Relaxed structures: Ni2Au3CuSn6

One point defect at a time was put into Ni2Au3CuSn6: Sn vacancy (site 1 of 3); Cu-on-Au antisite (next to 1 Cu, 1 Ni and 6 Sn). The perfect cell has 36 atoms. Its lattice was held, and the atoms relaxed.

Ni2Au3CuSn6 (P-3m1), relaxed in r2SCAN+SOC:
{"group": "P-3m1", "cell": {"a": 4.158, "c": 15.855}, "sites": [["Au", "1b", 0, 0, 0.5], ["Au", "2c", 0, 0, 0.1695], ["Cu", "1a", 0, 0, 0], ["Ni", "2c", 0, 0, 0.3351], ["Sn", "2d", "1/3", "2/3", 0.0772], ["Sn", "2d", "1/3", "2/3", 0.4048], ["Sn", "2d", "1/3", "2/3", 0.7343]]}

A neutral Sn vacancy (site 1 of 3) in Ni2Au3CuSn6 (P-3m1), 36-atom cell, relaxed in r2SCAN:
{"group": "P31m", "cell": {"a": 7.207, "c": 15.906}, "sites": [["Au", "3c", 0, 0.3306, 0.8329], ["Au", "3c", 0, 0.3335, 0.5008], ["Au", "3c", 0, 0.3403, 0.1677], ["Cu", "3c", 0, 0.3306, 0.9984], ["Ni", "3c", 0, 0.3328, 0.3349], ["Ni", "3c", 0, 0.3363, 0.6664], ["Sn", "1a", 0, 0, 0.2619], ["Sn", "1a", 0, 0, 0.5982], ["Sn", "2b", "1/3", "2/3", 0.2645], ["Sn", "2b", "1/3", "2/3", 0.5988], ["Sn", "2b", "1/3", "2/3", 0.9228], ["Sn", "3c", 0, 0.6677, 0.4036], ["Sn", "3c", 0, 0.6711, 0.7374], ["Sn", "3c", 0, 0.6718, 0.0729]]}

A neutral Sn vacancy (site 1 of 3) in Ni2Au3CuSn6 (P-3m1), 36-atom cell, relaxed in PBEsol:
{"group": "P31m", "cell": {"a": 7.17, "c": 15.813}, "sites": [["Au", "3c", 0, 0.6604, 0.1675], ["Au", "3c", 0, 0.6666, 0.5008], ["Au", "3c", 0, 0.6709, 0.8331], ["Cu", "3c", 0, 0.6704, 0.9982], ["Ni", "3c", 0, 0.6638, 0.6665], ["Ni", "3c", 0, 0.6672, 0.3347], ["Sn", "1a", 0, 0, 0.2613], ["Sn", "1a", 0, 0, 0.5976], ["Sn", "2b", "1/3", "2/3", 0.2638], ["Sn", "2b", "1/3", "2/3", 0.5979], ["Sn", "2b", "1/3", "2/3", 0.9225], ["Sn", "3c", 0, 0.3288, 0.073], ["Sn", "3c", 0, 0.3301, 0.7383], ["Sn", "3c", 0, 0.3324, 0.4044]]}

A neutral Sn vacancy (site 1 of 3) in Ni2Au3CuSn6 (P-3m1), 36-atom cell, relaxed in r2SCAN+SOC:
{"group": "P31m", "cell": {"a": 7.202, "c": 15.855}, "sites": [["Au", "3c", 0, 0.3305, 0.8329], ["Au", "3c", 0, 0.3334, 0.5008], ["Au", "3c", 0, 0.3397, 0.1676], ["Cu", "3c", 0, 0.3301, 0.9983], ["Ni", "3c", 0, 0.3327, 0.3347], ["Ni", "3c", 0, 0.3364, 0.6664], ["Sn", "1a", 0, 0, 0.2613], ["Sn", "1a", 0, 0, 0.5975], ["Sn", "2b", "1/3", "2/3", 0.2637], ["Sn", "2b", "1/3", "2/3", 0.5979], ["Sn", "2b", "1/3", "2/3", 0.9221], ["Sn", "3c", 0, 0.6675, 0.4044], ["Sn", "3c", 0, 0.6712, 0.7382], ["Sn", "3c", 0, 0.6714, 0.0736]]}

A neutral Cu-on-Au antisite (next to 1 Cu, 1 Ni and 6 Sn) in Ni2Au3CuSn6 (P-3m1), 36-atom cell, relaxed in r2SCAN:
{"group": "P31m", "cell": {"a": 7.207, "c": 15.906}, "sites": [["Au", "1a", 0, 0, 0.1682], ["Au", "1a", 0, 0, 0.5018], ["Au", "2b", "1/3", "2/3", 0.1688], ["Au", "2b", "1/3", "2/3", 0.5006], ["Au", "2b", "1/3", "2/3", 0.8306], ["Cu", "1a", 0, 0, 0.8296], ["Cu", "1a", 0, 0, 0.9959], ["Cu", "2b", "1/3", "2/3", 0.9986], ["Ni", "1a", 0, 0, 0.3352], ["Ni", "1a", 0, 0, 0.6696], ["Ni", "2b", "1/3", "2/3", 0.3351], ["Ni", "2b", "1/3", "2/3", 0.6658], ["Sn", "3c", 0, 0.327, 0.7373], ["Sn", "3c", 0, 0.3329, 0.4046], ["Sn", "3c", 0, 0.3334, 0.0749], ["Sn", "3c", 0, 0.666, 0.5978], ["Sn", "3c", 0, 0.6671, 0.266], ["Sn", "3c", 0, 0.6753, 0.9195]]}

A neutral Cu-on-Au antisite (next to 1 Cu, 1 Ni and 6 Sn) in Ni2Au3CuSn6 (P-3m1), 36-atom cell, relaxed in PBEsol:
{"group": "P31m", "cell": {"a": 7.17, "c": 15.813}, "sites": [["Au", "1a", 0, 0, 0.1682], ["Au", "1a", 0, 0, 0.5018], ["Au", "2b", "1/3", "2/3", 0.1687], ["Au", "2b", "1/3", "2/3", 0.5007], ["Au", "2b", "1/3", "2/3", 0.8308], ["Cu", "1a", 0, 0, 0.8296], ["Cu", "1a", 0, 0, 0.9962], ["Cu", "2b", "1/3", "2/3", 0.9985], ["Ni", "1a", 0, 0, 0.3352], ["Ni", "1a", 0, 0, 0.6694], ["Ni", "2b", "1/3", "2/3", 0.3351], ["Ni", "2b", "1/3", "2/3", 0.6659], ["Sn", "3c", 0, 0.3243, 0.919], ["Sn", "3c", 0, 0.3329, 0.2652], ["Sn", "3c", 0, 0.334, 0.5971], ["Sn", "3c", 0, 0.6665, 0.0753], ["Sn", "3c", 0, 0.6671, 0.4053], ["Sn", "3c", 0, 0.6733, 0.7381]]}

A neutral Cu-on-Au antisite (next to 1 Cu, 1 Ni and 6 Sn) in Ni2Au3CuSn6 (P-3m1), 36-atom cell, relaxed in r2SCAN+SOC:
{"group": "P31m", "cell": {"a": 7.202, "c": 15.855}, "sites": [["Au", "1a", 0, 0, 0.1682], ["Au", "1a", 0, 0, 0.5017], ["Au", "2b", "1/3", "2/3", 0.1688], ["Au", "2b", "1/3", "2/3", 0.5006], ["Au", "2b", "1/3", "2/3", 0.8307], ["Cu", "1a", 0, 0, 0.8298], ["Cu", "1a", 0, 0, 0.9958], ["Cu", "2b", "1/3", "2/3", 0.9987], ["Ni", "1a", 0, 0, 0.3352], ["Ni", "1a", 0, 0, 0.6696], ["Ni", "2b", "1/3", "2/3", 0.3351], ["Ni", "2b", "1/3", "2/3", 0.6658], ["Sn", "3c", 0, 0.3272, 0.738], ["Sn", "3c", 0, 0.3329, 0.4052], ["Sn", "3c", 0, "1/3", 0.0756], ["Sn", "3c", 0, 0.6661, 0.5971], ["Sn", "3c", 0, 0.667, 0.2652], ["Sn", "3c", 0, 0.6748, 0.9191]]}
